Relaxed structures: Sc4InN5

Films of Sc4InN5 with (010) faces were cut to different thicknesses. Each has the bulk's composition, and bare surfaces. The in-plane lattice was held at the bulk's, and all atoms relaxed.

The (010) surface of Sc4InN5 (Immm), 4.6 Å film, relaxed in PBE (VASP):
20
Lattice="3.2304 0 0 0 16.0851 0 0 0 15.2793" pbc="T T F"
N 0 8.043 6.412
In 1.615 0 6.531
N 0 1.659 6.547
N 0 14.426 6.547
Sc 1.615 3.237 6.572
N 0 4.834 6.592
Sc 1.615 6.465 6.565
Sc 1.615 9.62 6.565
N 0 11.251 6.592
Sc 1.615 12.848 6.572
Sc 0 1.578 8.714
N 1.615 3.209 8.687
Sc 0 4.805 8.708
N 1.615 6.384 8.732
In 0 8.043 8.748
N 1.615 9.701 8.732
Sc 0 11.28 8.708
N 1.615 12.877 8.687
Sc 0 14.507 8.714
N 1.615 0 8.867

The (010) surface of Sc4InN5 (Immm), 6.8 Å film, relaxed in PBE (VASP):
30
Lattice="3.2304 0 0 0 16.0851 0 0 0 17.5586" pbc="T T F"
In 1.615 0 6.459
N 0 1.676 6.498
N 0 8.043 6.495
N 0 14.409 6.498
Sc 1.615 3.218 6.573
N 0 4.828 6.574
Sc 1.615 6.424 6.601
Sc 1.615 9.661 6.601
N 0 11.257 6.574
Sc 1.615 12.867 6.573
N 1.615 0 8.779
Sc 0 1.559 8.779
N 1.615 3.166 8.779
Sc 0 4.784 8.779
N 1.615 6.322 8.779
In 0 8.043 8.779
N 1.615 9.763 8.779
Sc 0 11.301 8.779
N 1.615 12.919 8.779
Sc 0 14.526 8.779
Sc 1.615 3.218 10.986
N 0 4.828 10.984
Sc 1.615 6.424 10.958
Sc 1.615 9.661 10.958
N 0 11.257 10.984
Sc 1.615 12.867 10.986
In 1.615 0 11.099
N 0 1.676 11.061
N 0 8.043 11.064
N 0 14.409 11.061

The (010) surface of Sc4InN5 (Immm), 9.1 Å film, relaxed in PBE (VASP):
40
Lattice="3.2304 0 0 0 16.0851 0 0 0 19.8379" pbc="T T F"
In 1.615 0 6.488
N 0 1.668 6.529
N 0 8.043 6.456
N 0 14.418 6.529
Sc 1.615 3.226 6.58
N 0 4.826 6.572
Sc 1.615 6.421 6.58
Sc 1.615 9.664 6.58
N 0 11.259 6.572
Sc 1.615 12.859 6.58
In 0 8.043 8.732
N 1.615 0 8.825
Sc 0 1.59 8.787
N 1.615 3.186 8.76
Sc 0 4.81 8.778
N 1.615 6.329 8.758
N 1.615 9.757 8.758
Sc 0 11.275 8.778
N 1.615 12.9 8.76
Sc 0 14.495 8.787
N 0 8.043 11.013
In 1.615 0 11.106
N 0 1.714 11.08
Sc 1.615 3.232 11.059
N 0 4.857 11.078
Sc 1.615 6.453 11.051
Sc 1.615 9.632 11.051
N 0 11.228 11.078
Sc 1.615 12.853 11.059
N 0 14.371 11.08
Sc 0 1.622 13.258
N 1.615 3.217 13.266
Sc 0 4.817 13.258
N 1.615 6.375 13.309
In 0 8.043 13.349
N 1.615 9.71 13.309
Sc 0 11.269 13.258
N 1.615 12.868 13.266
Sc 0 14.464 13.258
N 1.615 0 13.382
